La2IrPd (P21/m)

The starting structure is a calculated one from the Open Quantum Materials Database.

How was it computed?
PBEsol: plane-wave DFT (Quantum ESPRESSO), gave the structure
PET-MAD-S 1.6: machine-learned potential, relaxed for itself

Computing times, on virtual CPUs of a shared AMD EPYC server
Method | k-points | One run
PBEsol (Quantum ESPRESSO) | 7×9×5 | 8.7 min on 8 CPUs
r2SCAN (VASP) | 7×9×5 | not given
PET-MAD-S 1.6 | n/a | under 1 s on 1 CPU
One run is the wall time to compute the 8-atom cell from scratch, at fixed geometry with those k-points, plus any analysis of its bands, orbitals and charges, which differs between methods.

The density of states is a broadened average over interpolated bands, and can be 20% or more from the value at the Fermi level itself.

Where are the atoms?
data_La2IrPd
_symmetry_space_group_name_H-M 'P21/m'
_symmetry_Int_Tables_number 11
_cell_length_a 5.88
_cell_length_b 4.358
_cell_length_c 7.888
_cell_angle_alpha 90
_cell_angle_beta 110.06
_cell_angle_gamma 90
loop_
_atom_site_label
_atom_site_fract_x
_atom_site_fract_y
_atom_site_fract_z
Pd1 0.322 0.25 0.2053
La1 0.2231 0.75 0.4391
La2 0.7686 0.25 0.0752
Ir1 0.3235 0.25 0.7088

What is known of its stability?
At 0 K, PET-MAD-S 1.6 finds no imaginary vibration in a supercell of 32 atoms.

What does the calculation predict?
Formation energy (eV/atom): PBEsol gives −0.729, PET-MAD-S 1.6 gives −0.835
Volume per atom (Å³): PBEsol gives 23.73, PET-MAD-S 1.6 gives 24.08
Bulk modulus (GPa): PET-MAD-S 1.6 gives 74
Density of states at E_F (states/eV per atom): PBEsol gives 0.56

It has no band gap in PBEsol.